Computed properties of TiNbS3Te (P3m1)

This crystal was modelled from MoReS3Te (P3m1; itself made from MoS2 by substitution) by replacing Mo by V, then replacing V by Ti, then replacing Re by Nb.

How was it computed?
PBE+D3(BJ): plane-wave DFT (VASP), gave the structure
r2SCAN: meta-GGA DFT (VASP), at the PBE+D3(BJ) geometry

Computing times, on virtual CPUs of a shared server
Method | k-points | One run
PBE+D3(BJ) (VASP) | 12×12×3 | 2.5 min on 1 CPU
r2SCAN (VASP) | 12×12×3 | 10 min on 1 CPU
One run is the wall time to compute the 6-atom cell from scratch, at fixed geometry with those k-points, plus any analysis of its bands, orbitals and charges, which differs between methods.

The density of states is a broadened average over interpolated bands, and can be 20% or more from the value at the Fermi level itself. The formation energy's elemental references include the S8 molecule.

What does the calculation predict?
Property | Method and value
Formation energy (eV/atom) | PBE+D3(BJ) gives −1.057
Volume per atom (Å³) | PBE+D3(BJ) gives 20.00
Density of states at E_F (states/eV per atom) | PBE+D3(BJ) gives 0.74, r2SCAN gives 0.62

It has no band gap in PBE+D3(BJ), and the states at the Fermi level are mainly Ti d and Nb d.

Where are the atoms?
The crystal is trigonal (P3m1). Its primitive cell in POSCAR format:
TiNbS3Te
1.0
3.3659 0 0
-1.683 2.915 0
0 0 12.2299
S Ti Te Nb
3 1 1 1
Direct
0 0 0.6102
0.6667 0.3333 0.3864
0.6667 0.3333 0.1348
0.6667 0.3333 0.7203
0 0 0.887
0 0 0.2615